Relaxed structures: SrCaCu2O4

One point defect at a time was put into SrCaCu2O4: Ca vacancy; Cu vacancy; Ca-on-Sr antisite. The perfect cell has 32 atoms. Its lattice was held, and the atoms relaxed.

SrCaCu2O4 (P4/mmm), relaxed in PBE (Quantum ESPRESSO):
{"group": "P4/mmm", "cell": {"a": 3.91, "c": 6.677}, "sites": [["Ca", "1d", 0.5, 0.5, 0.5], ["Cu", "2g", 0, 0, 0.269], ["O", "4i", 0, 0.5, 0.2631], ["Sr", "1c", 0.5, 0.5, 0]]}

A neutral Ca vacancy in SrCaCu2O4 (P4/mmm), 32-atom cell, relaxed in PBE (Quantum ESPRESSO):
{"group": "I4/mmm", "cell": {"a": 7.82, "c": 13.355}, "sites": [["Ca", "2a", 0, 0, 0], ["Ca", "4c", 0, 0.5, 0], ["Cu", "16m", 0.2454, 0.2454, 0.3895], ["O", "16n", 0, 0.2463, 0.1159], ["O", "16n", 0, 0.2632, 0.3742], ["Sr", "4d", 0, 0.5, 0.25], ["Sr", "4e", 0, 0, 0.2585]]}

A neutral Cu vacancy in SrCaCu2O4 (P4/mmm), 32-atom cell, relaxed in PBE (Quantum ESPRESSO):
{"group": "I4mm", "cell": {"a": 7.82, "c": 13.355}, "sites": [["Ca", "8c", 0.2399, 0.2399, 0.2533], ["Cu", "2a", 0, 0, 0.1263], ["Cu", "2a", 0, 0, 0.6421], ["Cu", "2a", 0, 0, 0.8641], ["Cu", "4b", 0, 0.5, 0.1345], ["Cu", "4b", 0, 0.5, 0.3662], ["O", "8d", 0, 0.2491, 0.1297], ["O", "8d", 0, 0.2498, 0.6329], ["O", "8d", 0, 0.2511, 0.8695], ["O", "8d", 0, 0.2671, 0.3675], ["Sr", "8c", 0.2427, 0.2427, 0.4974]]}

A neutral Ca-on-Sr antisite in SrCaCu2O4 (P4/mmm), 32-atom cell, relaxed in PBE (Quantum ESPRESSO):
{"group": "I4/mmm", "cell": {"a": 7.82, "c": 13.355}, "sites": [["Ca", "2b", 0, 0, 0.5], ["Ca", "4d", 0, 0.5, 0.25], ["Ca", "4e", 0, 0, 0.253], ["Cu", "16m", 0.2494, 0.2494, 0.3676], ["O", "16n", 0, 0.2455, 0.3732], ["O", "16n", 0, 0.2513, 0.133], ["Sr", "2a", 0, 0, 0], ["Sr", "4c", 0, 0.5, 0]]}
